Fe3CoPt4Ni4 (Pmm2)

The starting structure is that of Ni3Fe (Pm-3m), with 1/9 of the Ni replaced by Co and 4/9 of the Ni replaced by Pt in one ordered arrangement.

The geometry is from PBE (VASP, 450 eV cutoff) under symmetry constraints. Single-point runs followed with TPSS (VASP). Values from the machine-learned potential PET-OMat-S follow a separate relaxation.

Computing times, on virtual CPUs of a shared server
Method | k-points | One run
PBE (VASP) | 8×8×3 | 3.1 min on 8 CPUs
TPSS (VASP) | 8×8×3 | 40 min on 12 CPUs
PET-OMat-S | n/a | under 1 s on 1 CPU
One run is the wall time to compute the 12-atom cell from scratch, at fixed geometry with those k-points, plus any analysis of its bands, orbitals and charges, which differs between methods.

The spins were started parallel, and another order may lie lower.

{"space_group": "Pmm2 (No. 25)", "abc_angstrom": [3.725, 3.761, 11.071], "angles": [90, 90, 90], "sites": [["Fe", "1a", 0, 0, 0.9888], ["Fe", "1a", 0, 0, 0.6761], ["Fe", "1a", 0, 0, 0.3351], ["Co", "1d", 0.5, 0.5, 0.9914], ["Ni", "1c", 0.5, 0, 0.8386], ["Ni", "1b", 0, 0.5, 0.8388], ["Ni", "1b", 0, 0.5, 0.4989], ["Ni", "1d", 0.5, 0.5, 0.3357], ["Pt", "1c", 0.5, 0, 0.497], ["Pt", "1d", 0.5, 0.5, 0.6745], ["Pt", "1c", 0.5, 0, 0.1626], ["Pt", "1b", 0, 0.5, 0.1626]]}

At 0 K, PET-OMat-S finds no imaginary vibration in a supercell of 48 atoms.

Formation energy (eV/atom): PBE gives −0.150, PET-OMat-S gives −0.156
Spin moment per atom (μB): PBE gives 1.25, TPSS gives 1.27
Volume per atom (Å³): PBE gives 12.93, PET-OMat-S gives 12.83
Bulk modulus (GPa): PET-OMat-S gives 114

It has no band gap in PBE. The force field EAM disagrees on the bulk modulus, giving 189 GPa.